Relaxed structures: CaMoO4

In CaMoO4, every Ca atom was replaced by Mg or Zn. Each began in the structure of CaMoO4, and the atoms and the lattice relaxed within its symmetry.

CaMoO4 (I41/a), relaxed in PBEsol (Quantum ESPRESSO):
{"group": "I4_1/a", "origin": 2, "cell": {"a": 5.201, "c": 11.293}, "sites": [["Ca", "4a", 0, 0.25, 0.125], ["Mo", "4b", 0, 0.25, 0.625], ["O", "16f", 0.1524, 0.4931, 0.7107]]}

CaMoO4 (I41/a), relaxed in vdW-DF3-opt1 (Quantum ESPRESSO):
{"group": "I4_1/a", "origin": 2, "cell": {"a": 5.201, "c": 11.3}, "sites": [["Ca", "4a", 0, 0.25, 0.125], ["Mo", "4b", 0, 0.25, 0.625], ["O", "16f", 0.1535, 0.4938, 0.7108]]}

CaMoO4 (I41/a), relaxed in vdW-DF-cx (SIESTA):
{"group": "I4_1/a", "origin": 2, "cell": {"a": 5.224, "c": 11.386}, "sites": [["Ca", "4a", 0, 0.25, 0.125], ["Mo", "4b", 0, 0.25, 0.625], ["O", "16f", 0.152, 0.4947, 0.7108]]}

MgMoO4 (I41/a), unstable to distortion according to a learned potential, relaxed in PBEsol (Quantum ESPRESSO):
{"group": "I4_1/a", "origin": 2, "cell": {"a": 4.932, "c": 10.65}, "sites": [["Mg", "4b", 0, 0.25, 0.625], ["Mo", "4a", 0, 0.25, 0.125], ["O", "16f", 0.1752, 0.0041, 0.7872]]}

MgMoO4 (I41/a), unstable to distortion according to a learned potential, relaxed in HSE06 (VASP):
{"group": "I4_1/a", "origin": 2, "cell": {"a": 4.901, "c": 10.933}, "sites": [["Mg", "4a", 0, 0.25, 0.125], ["Mo", "4b", 0, 0.25, 0.625], ["O", "16f", 0.1808, 0.003, 0.2924]]}

ZnMoO4 (I41/a), relaxed in vdW-DF3-opt1 (Quantum ESPRESSO):
{"group": "I4_1/a", "origin": 2, "cell": {"a": 4.807, "c": 11.431}, "sites": [["Mo", "4a", 0, 0.25, 0.125], ["O", "16f", 0.2131, 0.4976, 0.2016], ["Zn", "4b", 0, 0.25, 0.625]]}

ZnMoO4 (I41/a), relaxed in r2SCAN (VASP):
{"group": "I4_1/a", "origin": 2, "cell": {"a": 4.807, "c": 11.633}, "sites": [["Mo", "4b", 0, 0.25, 0.625], ["O", "16f", 0.2114, 0.4977, 0.6998], ["Zn", "4a", 0, 0.25, 0.125]]}

ZnMoO4 (I41/a), relaxed in vdW-DF-cx (SIESTA):
{"group": "I4_1/a", "origin": 2, "cell": {"a": 4.87, "c": 11.133}, "sites": [["Mo", "4a", 0, 0.25, 0.125], ["O", "16f", 0.1985, 0.0024, 0.7937], ["Zn", "4b", 0, 0.25, 0.625]]}
